Crystal record: Sb2STe2 (P21/m)

Sb2STe2 was built from Sb2SeTe2 (P21/m; itself made from Sb2Te3 by substitution) by replacing Se by S.

How was it computed?
The DFT code relaxed the cell in PBE, with the DFT code's soft PAW datasets, plane waves to 420 eV, Gaussian smearing of 0.02 eV. A copy was also relaxed with the machine-learned potential PET-MAD-S 1.6 and r2SCAN.

Computing times, on virtual CPUs of a shared Intel Xeon (Granite Rapids) server
Method | k-points | Work | Runs | Total CPU time
PBE | 4×7×3 | 3 cells of 10 atoms, relaxed, with phonons and elastic constants | 181 | 5.2 h
r2SCAN | 4×7×3 | 3 cells of 10 atoms, relaxed, with phonons | 116 | 5.2 h
PET-MAD-S 1.6 | n/a | 3 cells of 10 atoms, relaxed, with phonons and elastic constants | 264 | 4.1 min
This crystal was computed as one of a series. A total includes any relaxation, mostly from another method's geometry, and further runs for band edges, spin states, other properties or references, whose cells and meshes can differ.

Spin-orbit coupling is left out of the properties listed below, though the crystal holds Te. The formation energy's elemental references include the S8 molecule. A review of the runs doubts the band gap from r2SCAN, as the k-points may have missed a band edge, or a crossing of bands.

What does the calculation predict?
Property | Method and value
Band gap (eV) | PBE gives 0.40, r2SCAN gives 0.57
Formation energy (eV/atom) | PBE gives −0.136, PET-MAD-S 1.6 gives −0.154
Volume per atom (Å³) | PBE gives 33.03, PET-MAD-S 1.6 gives 32.05, r2SCAN gives 32.54
Bulk modulus (GPa) | PBE gives 12, PET-MAD-S 1.6 gives 20
Harmonic-mean electron mass (m_e) | PBE gives 0.174

In PBE the gap is indirect; the valence edge is mainly Te p.

What is known of its stability?
At 0 K, PBE finds no imaginary vibration at the zone centre, though r2SCAN finds a vibration that is very soft or unstable.

Where are the atoms?
The crystal is monoclinic (P21/m). Its primitive cell in extended XYZ format, in Å:
10
Lattice="7.3103 0 0.0262 0 4.2106 0 -2.4017 0 10.7233" pbc="T T T"
S 3.005 3.158 3.357
S 1.904 1.053 7.393
Sb 0.755 3.158 8.825
Sb 0.726 3.158 2.25
Sb 4.183 1.053 8.5
Sb 4.153 1.053 1.925
Te 5.48 3.158 6.88
Te 5.488 3.158 0.068
Te -0.571 1.053 3.87
Te -0.579 1.053 10.682